Relaxed structures from a DFT study of Pd on Zr's site in ZrO2 (P21/c)

They can include metastable forms and reference structures, such as a clean host or a free molecule. Learned potentials proposed many of the starting structures, and made any amorphous part.

A periodic cell (O48PdZr23, charge -2), relaxed in r2SCAN:
72
Lattice="6.0144 -5.2253 -5.2696 6.0144 5.2253 -5.2696 3.4302 0 10.5104" pbc="T T T"
O 8.486 0.804 -7.062
Zr 10.343 -0.195 -6.848
Zr 7.405 -2.818 -6.359
Zr 7.356 2.362 -6.387
O 9.105 -1.716 -6.096
O 10.926 1.255 -5.328
O 6.262 -1.28 -5.164
O 6.202 3.819 -5.21
O 11.453 -1.253 -5.145
O 8.09 -3.294 -4.378
O 8.091 1.772 -4.441
Zr 9.857 -2.356 -4.179
Zr 9.844 2.841 -4.18
Zr 4.729 -2.455 -4.125
Zr 6.927 0.206 -3.763
Zr 12.068 0.238 -3.737
O 8.707 -0.799 -3.476
O 5.35 1.276 -2.782
O 10.497 1.361 -2.731
O 5.141 -3.767 -2.611
O 5.885 -1.332 -2.546
O 10.992 -1.331 -2.516
O 5.698 3.743 -2.464
O 2.587 0.907 -1.856
O 7.665 0.858 -1.82
O 12.825 0.854 -1.807
O 7.656 -4.36 -1.622
Zr 4.275 -0.241 -1.558
Zr 14.562 -0.248 -1.564
Zr 9.397 -0.22 -1.534
Zr 6.476 -2.876 -1.139
Zr 6.474 2.386 -1.13
O 3.094 -1.785 -0.868
O 8.244 3.431 -0.875
O 8.233 -1.742 -0.834
O 4.907 1.27 -0.132
O 10.057 1.264 -0.126
O 5.406 -1.258 0.087
O 10.555 -1.27 0.105
Pd 1.199 0.176 0.784
O 7.231 1.752 0.828
O 12.37 1.754 0.81
O 7.205 -3.423 0.885
Zr 8.969 -2.406 1.085
Zr 8.976 2.83 1.064
Zr 6.046 0.214 1.515
Zr 11.213 0.217 1.514
O 2.725 -0.781 1.693
O 12.922 -0.871 1.761
O 7.803 -0.849 1.783
O 7.81 4.37 1.778
O 9.664 -3.902 2.486
O 9.616 1.347 2.489
O 4.495 1.369 2.503
O 10.109 -1.364 2.727
O 4.971 -1.346 2.717
O 10.142 3.871 2.706
O 6.8 0.848 3.446
Zr 3.289 -0.178 3.668
Zr 8.538 -0.244 3.723
Zr 5.623 -2.818 4.15
Zr 5.624 2.383 4.149
O 7.371 -1.772 4.41
O 7.339 3.477 4.413
O 9.178 -3.964 5.09
O 9.205 1.228 5.117
O 4.055 1.266 5.134
O 4.534 -1.266 5.349
O 6.388 1.727 6.052
Zr 8.121 2.838 6.379
Zr 5.212 0.208 6.757
O 6.949 -0.897 7.042

A periodic cell (O48PdZr23), relaxed in r2SCAN:
72
Lattice="6.0144 -5.2253 -5.2696 6.0144 5.2253 -5.2696 3.4302 0 10.5104" pbc="T T T"
O 8.53 0.892 -7.07
Zr 10.233 -0.234 -6.786
Zr 7.297 -2.869 -6.373
Zr 7.349 2.432 -6.377
O 9.039 -1.764 -6.041
O 10.912 1.279 -5.43
O 11.367 -1.283 -5.163
O 6.242 -1.207 -5.159
O 6.249 4.135 -5.099
O 8.086 1.77 -4.45
O 7.99 -3.579 -4.416
Zr 9.758 -2.438 -4.153
Zr 9.835 2.823 -4.195
Zr 12.058 0.209 -3.776
Zr 6.904 0.247 -3.746
O 8.621 -0.873 -3.459
O 5.388 -3.947 -2.819
O 10.474 1.34 -2.79
O 5.342 1.392 -2.745
O 10.956 -1.35 -2.544
O 5.81 -1.347 -2.533
O 5.904 3.908 -2.515
O 12.789 0.884 -1.872
O 7.703 -4.333 -1.825
O 2.518 0.884 -1.836
O 7.666 0.873 -1.821
Zr 14.563 -0.147 -1.551
Zr 4.236 -0.204 -1.545
Zr 9.406 -0.211 -1.55
Zr 6.47 -2.801 -1.137
Zr 6.503 2.389 -1.086
O 3.073 -1.737 -0.827
O 8.217 -1.741 -0.844
O 8.221 3.51 -0.82
O 4.909 1.266 -0.115
O 10.059 1.278 -0.138
O 5.406 -1.272 0.091
O 10.546 -1.255 0.094
O 7.241 -3.502 0.758
O 7.253 1.736 0.801
O 12.39 1.731 0.792
Zr 8.969 -2.388 1.074
Zr 8.974 2.855 1.102
Zr 6.053 0.224 1.505
Zr 11.2 0.226 1.511
O 2.692 -0.858 1.815
O 7.776 -0.882 1.801
O 12.921 -0.895 1.846
Pd 0.984 0.11 1.786
O 7.77 4.354 1.797
O 9.657 -3.89 2.429
O 4.484 1.336 2.505
O 9.642 1.353 2.493
O 4.96 -1.346 2.729
O 10.096 -1.346 2.728
O 10.108 3.895 2.741
O 6.821 0.909 3.407
Zr 3.451 -0.229 3.749
Zr 8.538 -0.202 3.718
Zr 5.629 -2.836 4.149
Zr 5.649 2.416 4.137
O 7.295 -1.665 4.441
O 7.381 3.527 4.435
O 9.028 -3.757 4.917
O 4.074 1.282 5.107
O 9.201 1.336 5.121
O 4.535 -1.263 5.374
O 6.407 1.763 6.042
Zr 8.14 -2.413 6.309
Zr 8.141 2.899 6.33
Zr 5.237 0.238 6.754
O 6.935 -0.874 7.06

A periodic cell (O48PdZr23, charge -4), relaxed in r2SCAN:
72
Lattice="6.0144 -5.2253 -5.2696 6.0144 5.2253 -5.2696 3.4302 0 10.5104" pbc="T T T"
O 8.464 0.812 -7.066
Zr 10.327 -0.209 -6.832
Zr 7.361 -2.869 -6.434
Zr 7.342 2.424 -6.365
O 9.088 -1.708 -6.156
O 10.887 1.223 -5.302
O 6.191 3.858 -5.301
O 6.302 -1.279 -5.177
O 11.42 -1.304 -5.144
O 8.21 -3.478 -4.716
O 8.079 1.754 -4.439
Zr 4.771 -2.49 -4.165
Zr 9.803 -2.407 -4.221
Zr 9.841 2.84 -4.148
Zr 6.916 0.197 -3.766
Zr 12.101 0.227 -3.781
O 8.676 -0.853 -3.483
Pd 7.532 -4.18 -3.012
O 5.357 1.302 -2.802
O 10.475 1.339 -2.725
O 5.035 -3.745 -2.581
O 5.86 -1.315 -2.548
O 10.985 -1.325 -2.532
O 5.709 3.759 -2.475
O 2.563 0.867 -1.927
O 7.651 0.809 -1.805
O 12.796 0.808 -1.809
Zr 4.262 -0.246 -1.588
Zr 9.413 -0.232 -1.547
Zr 14.609 -0.215 -1.537
Zr 6.449 -2.857 -1.066
Zr 6.477 2.386 -1.144
O 7.392 -4.681 -1.023
O 3.088 -1.763 -0.854
O 8.307 3.309 -0.887
O 8.237 -1.784 -0.83
O 4.934 1.244 -0.173
O 10.069 1.249 -0.121
O 5.389 -1.256 0.079
O 10.556 -1.263 0.087
O 7.219 1.78 0.837
O 12.383 1.759 0.789
O 7.116 -3.261 1.057
Zr 8.96 -2.396 1.081
Zr 8.988 2.825 1.066
Zr 6.061 0.211 1.51
Zr 11.225 0.23 1.515
O 12.934 -0.851 1.734
O 7.863 -0.768 1.746
O 7.84 4.393 1.744
O 2.761 -0.942 1.853
O 9.67 -3.91 2.418
O 4.568 1.354 2.472
O 9.621 1.372 2.495
O 5.084 -1.355 2.735
O 10.104 -1.358 2.691
O 10.17 3.888 2.667
O 6.839 0.869 3.442
Zr 3.269 -0.234 3.686
Zr 8.553 -0.229 3.714
Zr 5.649 -2.84 4.123
Zr 5.636 2.397 4.122
O 7.368 -1.735 4.384
O 7.311 3.518 4.39
O 9.108 -3.844 4.957
O 9.2 1.226 5.118
O 4.063 1.283 5.096
O 4.542 -1.274 5.336
O 6.414 1.748 6.025
Zr 8.176 2.893 6.322
Zr 5.243 0.207 6.699
O 6.969 -0.899 6.994

A periodic cell (O48PdZr23, charge -3, atomic moments summing to 1 μB), relaxed in r2SCAN:
72
Lattice="6.0144 -5.2253 -5.2696 6.0144 5.2253 -5.2696 3.4302 0 10.5104" pbc="T T T"
O 8.483 0.792 -7.055
Zr 10.345 -0.203 -6.85
Zr 7.353 2.375 -6.385
Zr 7.399 -2.852 -6.313
O 9.12 -1.725 -6.119
O 10.943 1.238 -5.33
O 6.141 3.76 -5.289
O 6.266 -1.267 -5.163
O 11.463 -1.256 -5.152
O 8.079 -3.212 -4.369
O 8.083 1.783 -4.44
Zr 9.843 -2.358 -4.186
Zr 9.86 2.838 -4.169
Zr 4.738 -2.465 -4.134
Zr 6.927 0.209 -3.765
Zr 12.072 0.232 -3.734
O 8.721 -0.763 -3.483
O 5.352 1.278 -2.784
O 10.49 1.36 -2.729
O 5.143 -3.767 -2.605
O 5.895 -1.334 -2.546
O 10.983 -1.329 -2.519
O 5.704 3.74 -2.476
O 2.6 0.907 -1.868
O 7.659 0.853 -1.807
O 12.805 0.852 -1.811
O 7.663 -4.375 -1.59
Zr 4.275 -0.247 -1.565
Zr 9.395 -0.217 -1.531
Zr 14.575 -0.229 -1.547
Zr 6.481 -2.883 -1.14
Zr 6.467 2.387 -1.128
O 3.11 -1.797 -0.873
O 8.239 3.42 -0.86
O 8.242 -1.754 -0.843
O 4.907 1.263 -0.132
O 10.05 1.262 -0.12
O 5.416 -1.262 0.085
O 10.551 -1.268 0.109
Pd 1.188 0.147 0.776
O 7.226 1.759 0.835
O 12.353 1.766 0.827
O 7.205 -3.414 0.898
Zr 8.979 -2.412 1.09
Zr 8.974 2.831 1.072
Zr 6.05 0.211 1.519
Zr 11.211 0.213 1.522
O 2.797 -0.85 1.778
O 12.927 -0.86 1.751
O 7.821 -0.839 1.769
O 7.815 4.376 1.782
O 9.671 -3.919 2.477
O 4.494 1.36 2.5
O 9.617 1.351 2.494
O 5.056 -1.356 2.731
O 10.107 -1.381 2.733
O 10.156 3.874 2.69
O 6.816 0.867 3.435
Zr 3.301 -0.202 3.668
Zr 8.544 -0.248 3.723
Zr 5.62 2.385 4.141
Zr 5.629 -2.822 4.157
O 7.341 -1.726 4.423
O 7.285 3.512 4.413
O 9.036 -3.86 5.021
O 9.2 1.209 5.119
O 4.062 1.272 5.139
O 4.522 -1.265 5.346
O 6.393 1.724 6.04
Zr 8.116 2.839 6.358
Zr 5.218 0.205 6.753
O 6.954 -0.891 7.04

A periodic cell (O48PdZr23, charge -1, atomic moments summing to 1 μB), relaxed in r2SCAN:
72
Lattice="6.0144 -5.2253 -5.2696 6.0144 5.2253 -5.2696 3.4302 0 10.5104" pbc="T T T"
O 8.522 0.907 -7.084
Zr 10.253 -0.226 -6.803
Zr 7.333 -2.861 -6.358
Zr 7.335 2.437 -6.37
O 9.058 -1.718 -6.08
O 10.919 1.283 -5.418
O 6.242 -1.21 -5.161
O 11.392 -1.265 -5.145
O 6.237 4.066 -5.124
O 8.057 -3.445 -4.471
O 8.087 1.773 -4.45
Zr 9.766 -2.413 -4.176
Zr 9.838 2.832 -4.193
Zr 6.909 0.24 -3.753
Zr 12.058 0.214 -3.764
O 8.644 -0.842 -3.457
O 5.373 -3.946 -2.801
O 5.337 1.321 -2.767
O 10.479 1.351 -2.779
O 5.827 -1.365 -2.539
O 10.965 -1.334 -2.52
O 5.751 3.792 -2.461
O 12.797 0.885 -1.858
O 7.727 -4.316 -1.789
O 2.533 0.879 -1.844
O 7.664 0.875 -1.821
Zr 4.248 -0.222 -1.555
Zr 9.401 -0.209 -1.544
Zr 14.572 -0.159 -1.535
Zr 6.478 -2.822 -1.141
Zr 6.475 2.38 -1.097
O 3.071 -1.738 -0.827
O 8.215 -1.731 -0.834
O 8.21 3.503 -0.83
O 4.908 1.264 -0.126
O 10.056 1.283 -0.137
O 5.407 -1.268 0.089
O 10.539 -1.256 0.103
O 7.237 -3.489 0.782
O 7.245 1.74 0.813
O 12.39 1.736 0.786
Zr 8.971 -2.389 1.083
Zr 8.962 2.858 1.094
Zr 6.05 0.227 1.508
Zr 11.195 0.236 1.516
O 2.708 -0.861 1.81
O 7.776 -0.878 1.802
O 12.9 -0.879 1.81
Pd 0.991 0.101 1.791
O 7.776 4.36 1.804
O 9.663 -3.894 2.429
O 4.49 1.345 2.501
O 9.624 1.364 2.493
O 4.979 -1.343 2.729
O 10.094 -1.34 2.73
O 10.113 3.897 2.73
O 6.818 0.908 3.412
Zr 3.433 -0.227 3.735
Zr 8.538 -0.205 3.72
Zr 5.632 -2.832 4.147
Zr 5.642 2.417 4.137
O 7.301 -1.669 4.44
O 7.359 3.531 4.437
O 9.046 -3.77 4.925
O 4.071 1.281 5.11
O 9.198 1.321 5.116
O 4.528 -1.262 5.366
O 6.402 1.75 6.042
Zr 8.156 -2.433 6.313
Zr 8.13 2.887 6.346
Zr 5.233 0.23 6.753
O 6.931 -0.896 7.058

A periodic cell (O48PdZr23, charge -1, atomic moments summing to 1 μB), relaxed in r2SCAN:
72
Lattice="6.0144 -5.2253 -5.2696 6.0144 5.2253 -5.2696 3.4302 0 10.5104" pbc="T T T"
O 8.529 0.863 -7.069
Zr 10.258 -0.238 -6.803
Zr 7.317 -2.885 -6.353
Zr 7.324 2.433 -6.373
O 9.066 -1.77 -6.073
O 10.916 1.271 -5.41
O 11.393 -1.277 -5.165
O 6.253 -1.244 -5.155
O 6.219 3.954 -5.239
O 8.025 -3.495 -4.409
O 8.073 1.774 -4.438
Zr 9.768 -2.43 -4.168
Zr 9.822 2.835 -4.189
Zr 12.055 0.213 -3.762
Zr 6.907 0.226 -3.748
O 8.645 -0.852 -3.466
O 5.388 -3.942 -2.788
O 10.469 1.344 -2.775
O 5.341 1.354 -2.755
O 5.828 -1.365 -2.532
O 10.958 -1.349 -2.539
O 5.853 3.854 -2.517
O 12.782 0.849 -1.843
O 2.522 0.856 -1.825
O 7.653 0.851 -1.809
O 7.742 -4.321 -1.615
Zr 14.574 -0.191 -1.557
Zr 4.25 -0.224 -1.547
Zr 9.405 -0.214 -1.542
Zr 6.485 -2.817 -1.106
Zr 6.488 2.386 -1.102
O 3.081 -1.762 -0.843
O 8.223 -1.731 -0.823
O 8.241 3.46 -0.847
O 4.909 1.263 -0.121
O 10.062 1.27 -0.13
O 5.399 -1.263 0.093
O 10.549 -1.262 0.105
O 7.237 1.749 0.817
O 12.388 1.738 0.799
O 7.204 -3.438 0.852
Zr 8.975 -2.393 1.093
Zr 8.976 2.841 1.083
Zr 6.051 0.221 1.512
Zr 11.211 0.22 1.522
O 7.796 -0.854 1.793
O 12.931 -0.89 1.812
O 2.698 -0.834 1.8
Pd 0.993 0.151 1.815
O 7.785 4.364 1.775
O 9.663 -3.9 2.444
O 4.481 1.336 2.51
O 9.633 1.35 2.5
O 4.977 -1.356 2.719
O 10.102 -1.36 2.737
O 10.128 3.881 2.687
O 6.809 0.883 3.426
Zr 3.432 -0.222 3.749
Zr 8.538 -0.22 3.723
Zr 5.63 -2.844 4.14
Zr 5.634 2.406 4.144
O 7.318 -1.705 4.425
O 7.327 3.52 4.421
O 9.049 -3.818 4.943
O 4.075 1.275 5.135
O 9.195 1.273 5.122
O 4.544 -1.265 5.353
O 6.411 1.746 6.048
Zr 8.156 -2.443 6.315
Zr 8.148 2.879 6.315
Zr 5.239 0.221 6.756
O 6.955 -0.885 7.046

A periodic cell (O48PdZr23, charge -4), relaxed in r2SCAN:
72
Lattice="6.0144 -5.2253 -5.2696 6.0144 5.2253 -5.2696 3.4302 0 10.5104" pbc="T T T"
O 8.479 0.829 -7.051
Zr 10.316 -0.231 -6.794
Zr 7.375 -2.907 -6.355
Zr 7.337 2.425 -6.351
O 9.058 -1.683 -6.096
O 10.903 1.231 -5.283
O 6.184 3.867 -5.299
O 6.296 -1.269 -5.176
O 11.437 -1.296 -5.143
O 8.393 -3.628 -4.705
O 8.07 1.763 -4.412
Zr 4.769 -2.472 -4.175
Zr 9.852 -2.394 -4.208
Zr 9.807 2.882 -4.116
Zr 12.103 0.248 -3.772
Zr 6.913 0.19 -3.75
O 8.666 -0.883 -3.465
Pd 6.892 -3.992 -3.448
O 5.361 1.302 -2.793
O 10.45 1.345 -2.72
O 5.041 -3.766 -2.526
O 5.854 -1.293 -2.514
O 10.992 -1.332 -2.531
O 5.7 3.749 -2.453
O 2.576 0.887 -1.931
O 7.658 0.794 -1.791
O 12.767 0.808 -1.817
Zr 4.266 -0.244 -1.565
Zr 14.588 -0.232 -1.562
Zr 9.419 -0.236 -1.539
Zr 6.474 -2.866 -1.064
Zr 6.491 2.373 -1.138
O 7.501 -4.639 -1.033
O 8.266 -1.818 -0.851
O 8.302 3.291 -0.873
O 3.07 -1.742 -0.815
O 4.97 1.242 -0.156
O 10.067 1.25 -0.109
O 5.39 -1.269 0.091
O 10.56 -1.257 0.102
O 12.383 1.747 0.794
O 7.215 1.781 0.863
O 7.134 -3.26 1.058
Zr 8.984 -2.407 1.101
Zr 8.986 2.811 1.073
Zr 6.049 0.201 1.529
Zr 11.233 0.227 1.533
O 7.868 -0.767 1.744
O 7.832 4.386 1.744
O 12.931 -0.863 1.769
O 2.728 -0.881 1.902
O 9.691 -3.925 2.416
O 4.488 1.349 2.511
O 9.624 1.357 2.508
O 5.095 -1.365 2.722
O 10.113 -1.385 2.721
O 10.173 3.871 2.662
O 6.824 0.869 3.439
Zr 3.219 -0.214 3.722
Zr 8.559 -0.234 3.714
Zr 5.635 -2.835 4.128
Zr 5.63 2.389 4.138
O 7.35 -1.716 4.404
O 7.295 3.521 4.409
O 9.024 -3.841 4.856
O 9.199 1.228 5.123
O 4.082 1.296 5.127
O 4.515 -1.257 5.321
O 6.435 1.734 6.025
Zr 8.177 2.891 6.333
Zr 5.246 0.209 6.707
O 6.966 -0.906 7.027

A periodic cell (O96PdZr47, charge -2), relaxed in r2SCAN:
144
Lattice="-4.2916 10.4506 -5.2504 -4.2916 -10.4506 -5.2504 -6.8758 0 10.5295" pbc="T T T"
O -8.906 -1.482 -7.689
O -6.931 -4.391 -7.051
Zr -10.28 -0.198 -6.804
O -6.953 0.861 -6.844
Zr -8.12 -2.846 -6.36
Zr -8.126 2.355 -6.366
O -6.358 -1.801 -6.109
O -6.372 3.492 -6.066
O -4.561 -9.181 -5.391
O -4.527 -3.96 -5.368
O -4.526 1.268 -5.361
O -4.53 6.46 -5.366
O -9.693 1.252 -5.289
O -9.182 -1.272 -5.106
O -7.357 -3.485 -4.408
O -7.365 6.966 -4.421
O -7.395 1.802 -4.348
Zr -5.621 -2.392 -4.161
Zr -5.632 2.823 -4.151
Zr -5.574 -7.671 -4.094
Zr -10.765 -2.382 -4.148
Zr -5.62 8.064 -4.101
Zr -8.523 -5.018 -3.716
Zr -3.38 -5.002 -3.729
Zr -8.539 0.228 -3.712
Zr -3.397 0.211 -3.74
Zr -8.531 5.443 -3.722
Zr -3.383 5.429 -3.73
O -6.793 -0.857 -3.456
O -6.792 -6.112 -3.434
O -11.949 -0.865 -3.425
O -6.797 4.364 -3.436
O -10.106 -3.884 -2.729
O -4.963 -3.872 -2.742
O -10.113 1.347 -2.698
O -4.961 1.331 -2.737
O -4.963 6.498 -2.749
O -5.164 -8.986 -2.583
O -4.433 -6.532 -2.512
O -9.629 -1.347 -2.495
O -4.476 -1.347 -2.51
O -9.628 3.881 -2.496
O -4.474 3.852 -2.507
O -7.784 -4.368 -1.793
O -2.63 -4.34 -1.805
O -7.794 0.848 -1.768
O -12.888 0.914 -1.81
O -2.631 0.856 -1.81
O -7.786 6.088 -1.785
Zr -6.039 -5.457 -1.524
Zr -11.203 -0.224 -1.503
Zr -6.047 -0.221 -1.521
Zr -6.044 4.998 -1.521
Zr -8.969 -2.841 -1.094
Zr -3.819 -2.832 -1.093
Zr -8.971 2.389 -1.08
Zr -3.797 2.382 -1.091
Zr -8.943 7.635 -1.085
O -7.234 -6.971 -0.804
O -12.368 -1.78 -0.835
O -7.232 -1.756 -0.821
O -2.116 -1.731 -0.809
O -7.231 3.468 -0.813
O -2.065 3.455 -0.82
O -7.238 8.719 -0.792
O -10.537 -3.964 -0.098
O -5.4 -3.959 -0.111
O -10.551 1.271 -0.081
O -5.396 1.265 -0.11
O -10.537 6.506 -0.097
O -5.395 6.484 -0.105
O -10.058 -6.496 0.139
O -4.921 -6.485 0.126
O -10.047 -1.27 0.122
O -4.921 -1.267 0.121
O -10.035 3.973 0.129
O -4.904 3.953 0.119
O -8.217 -8.697 0.836
O -13.37 -3.485 0.85
O -8.217 -3.482 0.832
Pd -14.266 0.179 0.821
O -8.225 1.744 0.845
O -3.076 1.751 0.837
O -8.215 6.973 0.846
O -13.393 1.943 0.929
Zr -6.473 -7.622 1.119
Zr -11.64 -2.382 1.122
Zr -6.484 -2.395 1.111
Zr -6.481 2.826 1.11
Zr -11.623 2.857 1.137
Zr -9.399 -5.006 1.549
Zr -4.246 0.222 1.54
Zr -9.391 5.447 1.546
Zr -9.422 0.213 1.554
O -12.739 -0.782 1.726
O -7.658 -6.084 1.821
O -7.671 -0.868 1.813
O -2.548 -0.871 1.805
O -12.768 4.435 1.812
O -7.655 4.356 1.817
O -10.976 -3.885 2.534
O -5.813 -3.879 2.519
O -5.843 1.346 2.52
O -10.969 1.368 2.547
O -10.96 6.584 2.534
O -10.494 -1.349 2.747
O -5.352 -1.35 2.749
O -10.478 -6.575 2.771
O -10.477 3.891 2.775
O -5.334 3.873 2.753
O -10.476 9.11 2.751
O -8.644 -4.339 3.463
O -3.538 0.832 3.474
O -8.648 0.862 3.468
O -8.644 6.066 3.473
Zr -6.902 -5.425 3.739
Zr -12.179 -0.179 3.705
Zr -6.912 -0.219 3.74
Zr -6.905 4.997 3.746
Zr -12.069 -5.462 3.763
Zr -12.074 5.001 3.764
Zr -9.796 -8.042 4.197
Zr -9.85 -2.812 4.165
Zr -9.836 2.385 4.182
Zr -4.662 2.38 4.158
Zr -9.834 7.604 4.17
O -8.068 -6.943 4.442
O -8.097 -1.738 4.444
O -8.085 3.468 4.452
O -6.247 1.267 5.154
O -10.98 9.043 5.346
O -10.917 -6.486 5.39
O -10.936 -1.265 5.384
O -5.768 -1.263 5.379
O -10.906 3.941 5.398
O -9.085 -3.458 6.09
O -9.065 1.73 6.097
Zr -7.342 -2.392 6.364
Zr -7.333 2.821 6.381
Zr -5.097 0.224 6.793
O -8.525 -0.873 7.079
O -8.515 4.343 7.081
O -6.662 1.336 7.783
Zr -7.776 -0.246 9.001

A periodic cell (O96PdZr47), relaxed in r2SCAN:
144
Lattice="-4.2916 10.4506 -5.2504 -4.2916 -10.4506 -5.2504 -6.8758 0 10.5295" pbc="T T T"
Pd -7.592 0.104 -8.714
O -9.204 1.28 -8.047
O -8.685 -1.329 -7.753
O -6.917 -4.332 -7.066
O -6.896 0.883 -7.052
Zr -10.351 -0.216 -6.769
Zr -8.128 2.422 -6.362
Zr -8.086 -2.841 -6.322
O -6.385 3.484 -6.068
O -6.368 -1.722 -6.049
O -4.702 -9.005 -5.552
O -4.538 -3.944 -5.363
O -9.688 1.284 -5.384
O -4.536 1.272 -5.363
O -4.529 6.534 -5.359
O -9.206 -1.262 -5.133
O -7.354 1.732 -4.457
O -7.348 -3.485 -4.417
O -7.346 6.982 -4.421
Zr -5.602 -7.651 -4.18
Zr -5.595 8.11 -4.158
Zr -10.78 -2.401 -4.137
Zr -5.617 -2.392 -4.133
Zr -5.633 2.842 -4.143
Zr -8.534 -5.02 -3.711
Zr -3.398 -5.004 -3.722
Zr -8.54 0.22 -3.723
Zr -3.388 0.228 -3.715
Zr -8.544 5.463 -3.714
Zr -3.396 5.462 -3.719
O -6.814 -6.106 -3.428
O -11.957 -0.88 -3.428
O -6.811 -0.869 -3.432
O -6.821 4.357 -3.435
O -10.12 -3.883 -2.721
O -4.961 -3.88 -2.726
O -10.117 1.342 -2.736
O -4.985 1.358 -2.739
O -4.967 6.611 -2.722
O -4.501 -6.586 -2.508
O -9.63 -1.346 -2.502
O -4.484 -1.341 -2.502
O -9.644 3.881 -2.486
O -4.493 3.902 -2.505
O -7.793 -4.352 -1.791
O -2.639 -4.354 -1.794
O -12.942 0.862 -1.801
O -7.796 0.875 -1.8
O -2.674 0.875 -1.813
O -7.794 6.101 -1.797
Zr -6.066 -5.442 -1.522
Zr -11.213 -0.219 -1.508
Zr -6.061 -0.214 -1.512
Zr -6.064 5.016 -1.511
Zr -8.974 -2.828 -1.086
Zr -3.805 -2.822 -1.082
Zr -8.985 2.394 -1.08
Zr -3.831 2.407 -1.092
Zr -8.984 7.612 -1.08
O -7.249 -6.952 -0.792
O -12.376 -1.756 -0.803
O -7.24 -1.743 -0.801
O -2.058 -1.732 -0.813
O -7.256 3.493 -0.802
O -2.147 3.549 -0.802
O -7.241 8.706 -0.808
O -10.554 -3.958 -0.092
O -5.389 -3.951 -0.101
O -10.559 1.26 -0.091
O -5.408 1.273 -0.104
O -10.556 6.477 -0.09
O -5.385 6.492 -0.098
O -10.068 -6.491 0.132
O -4.912 -6.489 0.123
O -10.057 -1.273 0.133
O -4.91 -1.263 0.13
O -4.933 3.958 0.128
O -10.1 3.932 0.154
O -8.213 -8.718 0.82
O -8.222 -3.494 0.842
O -8.223 1.736 0.833
O -3.08 1.743 0.822
O -8.225 6.957 0.835
O -13.381 -3.461 0.85
O -13.472 1.632 0.886
Zr -6.49 -7.618 1.116
Zr -11.632 -2.417 1.107
Zr -6.488 -2.399 1.121
Zr -6.496 2.834 1.116
Zr -11.71 2.783 1.15
Zr -9.403 0.216 1.536
Zr -4.251 0.223 1.533
Zr -9.425 5.436 1.545
Zr -9.404 -5.02 1.552
O -12.765 -0.866 1.847
O -7.672 -0.873 1.825
O -2.512 -0.876 1.839
O -7.687 4.352 1.83
O -7.688 -6.125 1.856
O -12.847 4.338 1.856
O -10.971 -3.889 2.533
O -5.839 -3.887 2.535
O -10.977 1.33 2.544
O -5.82 1.341 2.521
O -10.989 6.569 2.539
O -10.516 -6.589 2.766
O -10.492 -1.358 2.764
O -5.346 -1.347 2.76
O -10.52 3.87 2.767
O -5.354 3.883 2.755
O -10.502 9.107 2.778
O -3.48 0.887 3.448
O -8.661 -4.383 3.484
O -8.657 0.867 3.466
O -8.67 6.105 3.471
Zr -6.922 -0.222 3.745
Zr -6.929 5.014 3.74
Zr -6.938 -5.481 3.776
Zr -12.072 -5.448 3.76
Zr -12.004 -0.241 3.782
Zr -12.07 5.02 3.761
Zr -9.884 -8.114 4.185
Zr -9.825 -2.85 4.18
Zr -9.834 2.401 4.174
Zr -4.683 2.398 4.16
Zr -9.833 7.648 4.179
O -8.104 3.485 4.45
O -8.146 -7.002 4.515
O -8.1 -1.752 4.455
O -6.252 1.269 5.135
O -10.936 -6.463 5.396
O -10.908 -1.272 5.4
O -5.781 -1.276 5.388
O -10.94 3.976 5.396
O -10.925 9.34 5.442
O -9.082 -3.49 6.103
O -9.091 1.755 6.095
Zr -7.357 -2.385 6.392
Zr -7.351 2.835 6.373
Zr -5.104 0.213 6.781
O -8.536 -0.861 7.083
O -8.54 4.364 7.079
O -6.67 1.323 7.729
Zr -7.775 -0.16 9.02
